Relaxed structures: GaAl3N3Sb

Sheets with different numbers of (0001) layers were taken from layered GaAl3N3Sb, stacked as in the bulk. Indices refer to the conventional cell of the ordered crystal (P3m1). Each sheet stands free in vacuum, and its atoms and in-plane lattice relaxed.

GaAl3N3Sb (P3m1), relaxed in rVV10:
{"group": "P3m1", "cell": {"a": 3.146, "c": 14.0}, "sites": [["Al", "1a", 0, 0, 0.9836], ["Al", "1b", "1/3", "2/3", 0.1636], ["Al", "1b", "1/3", "2/3", 0.8046], ["Ga", "1a", 0, 0, 0.6153], ["N", "1a", 0, 0, 0.1218], ["N", "1a", 0, 0, 0.7647], ["N", "1b", "1/3", "2/3", 0.9428], ["Sb", "1b", "1/3", "2/3", 0.3635]]}

A sheet of GaAl3N3Sb (P3m1), 1 layer, relaxed in r2SCAN+rVV10:
8
Lattice="3.1017 0 0 -1.5508 2.6861 0 0 0 23.3528" pbc="T T F"
Sb 0 0 6.52
Al 0 0 9.267
N 0 1.791 9.862
Al 0 1.791 11.765
N 0 0 12.347
Al 0 0 14.249
N 0 1.791 14.819
Ga 0 1.791 16.832

A sheet of GaAl3N3Sb (P3m1), 1 layer, relaxed in rVV10:
8
Lattice="3.1482 0 0 -1.5741 2.7265 0 0 0 23.3528" pbc="T T F"
Sb 0 0 6.455
Al 0 0 9.244
N 0 1.818 9.835
Al 0 1.818 11.764
N 0 0 12.341
Al 0 0 14.271
N 0 1.818 14.834
Ga 0 1.818 16.915

A sheet of GaAl3N3Sb (P3m1), 2 layers, relaxed in r2SCAN+rVV10:
16
Lattice="3.1023 0 0 -1.5511 2.6866 0 0 0 37.1651" pbc="T T F"
Sb 0 0 6.528
Al 0 0 9.278
N 0 1.791 9.869
Al 0 1.791 11.774
N 0 0 12.352
Al 0 0 14.256
N 0 1.791 14.824
Ga 0 1.791 16.845
Sb 0 0 20.321
Al 0 0 23.075
N 0 1.791 23.667
Al 0 1.791 25.572
N 0 0 26.149
Al 0 0 28.054
N 0 1.791 28.62
Ga 0 1.791 30.637

A sheet of GaAl3N3Sb (P3m1), 2 layers, relaxed in rVV10:
16
Lattice="3.1489 0 0 -1.5745 2.7271 0 0 0 37.1651" pbc="T T F"
Sb 0 0 6.377
Al 0 0 9.17
N 0 1.818 9.756
Al 0 1.818 11.689
N 0 0 12.26
Al 0 0 14.193
N 0 1.818 14.752
Ga 0 1.818 16.844
Sb 0 0 20.34
Al 0 0 23.137
N 0 1.818 23.725
Al 0 1.818 25.657
N 0 0 26.23
Al 0 0 28.162
N 0 1.818 28.722
Ga 0 1.818 30.807
